Crystal record: AuCuSc2Te4 (I-42m)

AuCuSc2Te4 was derived from AuCuIn2Te4 (I-42m) by replacing In by Sc.

Method
We optimised the atoms and lattice with plane-wave r2SCAN in our DFT code, keeping the symmetry. For comparison we relaxed it with the hybrid HSE06 (our DFT code), PBEsol (our DFT code) and r2SCAN+SOC (our DFT code).

Computing times, on virtual CPUs of a shared AMD EPYC server
Method | k-points | One run
r2SCAN (our DFT code) | 5×5×5 | 59 s on 1 CPU
PBEsol (our DFT code) | 5×5×5 | 31 s on 1 CPU
r2SCAN+SOC (our DFT code) | 5×5×5 | 60 s on 2 CPUs
v2-sregTM (VASP) | 5×5×5 | not given
HSE06 (our DFT code) | 3×3×3 | 42 s on 2 CPUs
HISS (our DFT code) | 3×3×3 | 48 s on 2 CPUs
One run is the wall time to compute the 8-atom cell from scratch, at fixed geometry with those k-points, plus any analysis of its bands, orbitals and charges, which differs between methods. Semilocal runs correct the energies, forces and stresses of HSE06 (our DFT code) and HISS (our DFT code) for a coarse k-mesh, and a single run's time leaves them out.

The HSE06 k-mesh is coarse, which can put its gap about 0.1 eV off.

Structure
{"space_group": "I-42m (No. 121)", "abc_angstrom": [6.377, 6.377, 12.46], "angles": [90, 90, 90], "sites": [["Cu", "2a", 0, 0, 0], ["Sc", "4d", 0, 0.5, 0.25], ["Te", "8i", 0.2616, 0.2616, 0.3832], ["Au", "2b", 0, 0, 0.5]]}

Sc has 4 Te at 2.80 Å; Cu has 4 Te at 2.60 Å.

Properties
Property | r2SCAN | HSE06 | PBEsol | r2SCAN+SOC
Band gap (eV) | 0.96 | 1.68 | 0.67 | 0.86
Formation energy (eV/atom) | −0.736 | −0.790 | −0.544 | −0.723
Volume per atom (Å³) | 31.67 | 31.94 | 30.67 | 31.60
Harmonic-mean electron mass (m_e) | 0.444 | 0.421 | 0.428 | 0.453
Harmonic-mean hole mass (m_e) | 0.89 | 0.96 | 0.82 | 0.83
Highest TO phonon at Γ (cm⁻¹) | 240 | n/a | 239 | n/a

In r2SCAN the gap is direct; the valence edge is mainly Te p and Cu d; the conduction edge is mainly Sc d.

Stability
At 0 K, r2SCAN finds a vibration that is very soft or unstable.